Relaxed structures: CdIn2Te4

A uniaxial stress strained CdIn2Te4 along [001]. Positive strain is tensile. The atoms and the rest of the lattice relaxed, so that the only stress is the imposed one.

CdIn2Te4 (I-4), -0.8% uniaxial strain along [001], relaxed in PBEsol (our DFT code):
{"group": "I-4", "cell": {"a": 6.253, "c": 12.32}, "sites": [["Cd", "2a", 0, 0, 0], ["In", "2b", 0, 0, 0.5], ["In", "2d", 0, 0.5, 0.75], ["Te", "8g", 0.2202, 0.7227, 0.3606]]}

CdIn2Te4 (I-4), -0.8% uniaxial strain along [001], relaxed in LDA (GPAW):
{"group": "I-4", "cell": {"a": 6.146, "c": 12.154}, "sites": [["Cd", "2a", 0, 0, 0], ["In", "2b", 0, 0, 0.5], ["In", "2d", 0, 0.5, 0.75], ["Te", "8g", 0.2186, 0.7198, 0.3601]]}

CdIn2Te4 (I-4), -0.8% uniaxial strain along [001], relaxed in PBE (CP2K):
{"group": "I-4", "cell": {"a": 6.434, "c": 12.589}, "sites": [["Cd", "2a", 0, 0, 0], ["In", "2b", 0, 0, 0.5], ["In", "2d", 0, 0.5, 0.75], ["Te", "8g", 0.224, 0.7285, 0.362]]}

CdIn2Te4 (I-4), +0.8% uniaxial strain along [001], relaxed in PBEsol (our DFT code):
{"group": "I-4", "cell": {"a": 6.216, "c": 12.518}, "sites": [["Cd", "2a", 0, 0, 0], ["In", "2b", 0, 0, 0.5], ["In", "2d", 0, 0.5, 0.75], ["Te", "8g", 0.22, 0.7224, 0.3613]]}

CdIn2Te4 (I-4), +0.8% uniaxial strain along [001], relaxed in LDA (GPAW):
{"group": "I-4", "cell": {"a": 6.109, "c": 12.35}, "sites": [["Cd", "2a", 0, 0, 0], ["In", "2b", 0, 0, 0.5], ["In", "2d", 0, 0.5, 0.75], ["Te", "8g", 0.2184, 0.7195, 0.3608]]}

CdIn2Te4 (I-4), +0.8% uniaxial strain along [001], relaxed in PBE (CP2K):
{"group": "I-4", "cell": {"a": 6.396, "c": 12.792}, "sites": [["Cd", "2a", 0, 0, 0], ["In", "2b", 0, 0, 0.5], ["In", "2d", 0, 0.5, 0.75], ["Te", "8g", 0.2238, 0.7282, 0.3627]]}

CdIn2Te4 (I-4), +1.6% uniaxial strain along [001], relaxed in PBEsol (our DFT code):
{"group": "I-4", "cell": {"a": 6.198, "c": 12.618}, "sites": [["Cd", "2a", 0, 0, 0], ["In", "2b", 0, 0, 0.5], ["In", "2d", 0, 0.5, 0.75], ["Te", "8g", 0.2199, 0.7223, 0.3616]]}

CdIn2Te4 (I-4), +1.6% uniaxial strain along [001], relaxed in LDA (GPAW):
{"group": "I-4", "cell": {"a": 6.092, "c": 12.448}, "sites": [["Cd", "2a", 0, 0, 0], ["In", "2b", 0, 0, 0.5], ["In", "2d", 0, 0.5, 0.75], ["Te", "8g", 0.2183, 0.7194, 0.3611]]}

CdIn2Te4 (I-4), +1.6% uniaxial strain along [001], relaxed in r2SCAN (our DFT code):
{"group": "I-4", "cell": {"a": 6.325, "c": 12.777}, "sites": [["Cd", "2a", 0, 0, 0], ["In", "2b", 0, 0, 0.5], ["In", "2d", 0, 0.5, 0.75], ["Te", "8g", 0.2272, 0.732, 0.3645]]}

CdIn2Te4 (I-4), +1.6% uniaxial strain along [001], relaxed in PBE (CP2K):
{"group": "I-4", "cell": {"a": 6.378, "c": 12.893}, "sites": [["Cd", "2a", 0, 0, 0], ["In", "2b", 0, 0, 0.5], ["In", "2d", 0, 0.5, 0.75], ["Te", "8g", 0.2238, 0.728, 0.363]]}

CdIn2Te4 (I-4), +1.6% uniaxial strain along [001], other dimensions held, relaxed in PBEsol (our DFT code):
{"group": "I-4", "cell": {"a": 6.235, "c": 12.618}, "sites": [["Cd", "2a", 0, 0, 0], ["In", "2b", 0, 0, 0.5], ["In", "2d", 0, 0.5, 0.75], ["Te", "8g", 0.2215, 0.724, 0.3621]]}

CdIn2Te4 (I-4), +1.6% uniaxial strain along [001], other dimensions held, relaxed in LDA (GPAW):
{"group": "I-4", "cell": {"a": 6.128, "c": 12.448}, "sites": [["Cd", "2a", 0, 0, 0], ["In", "2b", 0, 0, 0.5], ["In", "2d", 0, 0.5, 0.75], ["Te", "8g", 0.2198, 0.7211, 0.3615]]}

CdIn2Te4 (I-4), +1.6% uniaxial strain along [001], other dimensions held, relaxed in PBE (CP2K):
{"group": "I-4", "cell": {"a": 6.417, "c": 12.893}, "sites": [["Cd", "2a", 0, 0, 0], ["In", "2b", 0, 0, 0.5], ["In", "2d", 0, 0.5, 0.75], ["Te", "8g", 0.2253, 0.7298, 0.3635]]}
